Computed properties of SnWS4 (R3m)

SnWS4 was modelled from SnMoS4 (R3m; itself made from MoS2 by substitution) by replacing Mo by W.

The geometry is from rVV10 (our DFT code, 420 eV cutoff) under symmetry constraints. Single-point runs followed with the hybrid HSE06 (our DFT code). Values from r2SCAN+rVV10 (our DFT code) follow a separate relaxation.

Computing times, on virtual CPUs of a shared AMD EPYC server
Method | k-points | One run
rVV10 (our DFT code) | 12×12×3 | 63 s on 1 CPU
r2SCAN+rVV10 (our DFT code) | 12×12×3 | 52 s on 1 CPU
mTASK (VASP) | 12×12×3 | not given
HSE06 (our DFT code) | 11×11×3 | 1.7 min on 4 CPUs
M06-HF (VASP) | 7×7×2 | not given
One run is the wall time to compute the 6-atom cell from scratch, at fixed geometry with those k-points, plus any analysis of its bands, orbitals and charges, which differs between methods.

An atom moved by 1.3 Å as the cell relaxed, so its bonds may not be those that it was built with. The cell's proportions changed by 39% as it relaxed. Spin-orbit coupling is left out of the properties listed below, though the crystal holds W. The formation energy's elemental references include the S8 molecule. The geometry comes from the rVV10 functional, which tends to make lattice constants too large, by up to about 3%.

Property | Method and value
Band gap (eV) | rVV10 gives 0.16, HSE06 gives 0.49, r2SCAN+rVV10 gives 0.26
Formation energy (eV/atom) | rVV10 gives −0.550, r2SCAN+rVV10 gives −0.643
Volume per atom (Å³) | rVV10 gives 20.92, r2SCAN+rVV10 gives 20.42
Bulk modulus (GPa) | rVV10 gives 47, r2SCAN+rVV10 gives 47

M06-HF typically makes a semiconductor's gap 4.5 eV too wide. The hybrid M06-HF in the program VASP disagrees on the band gap, giving 4.44 eV.

At 0 K, rVV10 finds no imaginary vibration at the zone centre.

data_SnWS4
_symmetry_space_group_name_H-M 'R3m'
_symmetry_Int_Tables_number 160
_cell_length_a 3.45
_cell_length_b 3.45
_cell_length_c 36.522
_cell_angle_alpha 90
_cell_angle_beta 90
_cell_angle_gamma 120
loop_
_atom_site_label
_atom_site_fract_x
_atom_site_fract_y
_atom_site_fract_z
S1 0 0 0.1797
S2 0 0 0.9331
S3 0 0 0.3478
S4 0 0 0.4306
W1 0 0 0.7225
Sn1 0 0 0.5564